Crystal record: MgZn3SeSTe2 (Cm)

MgZn3SeSTe2 was modelled from MgCd3S2Te2 (Cm; itself made from CdTe by substitution) by replacing 50% of the S by Se in an ordered pattern, then replacing Cd by Zn.

How was it computed?
Structure relaxed by HSE06 in the program VASP. Also run on that structure: G0W0@r2SCAN (VASP). Relaxed separately: r2SCAN (VASP).

Computing times, on virtual CPUs of a shared AMD EPYC server
Method | k-points | One run
HSE06 (VASP) | 3×3×2 | not given
r2SCAN (VASP) | 7×7×4 | not given
GLLB-SC (GPAW) | 7×7×4 | 5.9 min on 2 CPUs
G0W0@r2SCAN (VASP) | 3×3×2 | not given
evGW@r2SCAN (VASP) | 3×3×1 | not given
One run is the wall time to compute the 8-atom cell from scratch, at fixed geometry with those k-points, plus any analysis of its bands, orbitals and charges, which differs between methods. Semilocal runs correct the energies, forces and stresses of HSE06 (VASP) for a coarse k-mesh, and a single run's time leaves them out.

The G0W0@r2SCAN gap is rough, as its basis and k-mesh aren't fully converged. Spin-orbit coupling is left out of the properties listed below, though the crystal holds Te. The formation energy's elemental references include the S8 molecule. The HSE06 k-mesh is coarse, which can put its gap about 0.1 eV off.

What does the calculation predict?
Property | Method and value
Band gap (eV) | HSE06 gives 2.29, G0W0@r2SCAN gives 2.61, r2SCAN gives 1.87
Formation energy (eV/atom) | HSE06 gives −0.871, r2SCAN gives −0.869
Volume per atom (Å³) | HSE06 gives 25.94, r2SCAN gives 25.60

In HSE06 the gap is direct; the valence edge is mainly Te p; the conduction edge is mainly Zn s and Te s. evGW@r2SCAN tends to overestimate gaps. The self-consistent evGW@r2SCAN in the program VASP gives a band gap of 2.89 eV.

What is known of its stability?
At 0 K, the machine-learned potential MACE-MPA-0 finds no imaginary vibration in a supercell of 64 atoms.

Where are the atoms?
The crystal is monoclinic (Cm). Its primitive cell in extended XYZ format, in Å:
8
Lattice="6.9319 -2.1012 -0.0036 6.9319 2.1012 -0.0036 -1.2644 0 7.1257" pbc="T T T"
Mg 6.357 0 3.35
Se 8.867 0 3.963
S 12.597 0 2.223
Zn 13.733 0 0.155
Zn 10.243 0 1.882
Zn 2.427 0 5.25
Te 5.005 0 5.799
Te 2.515 0 0.502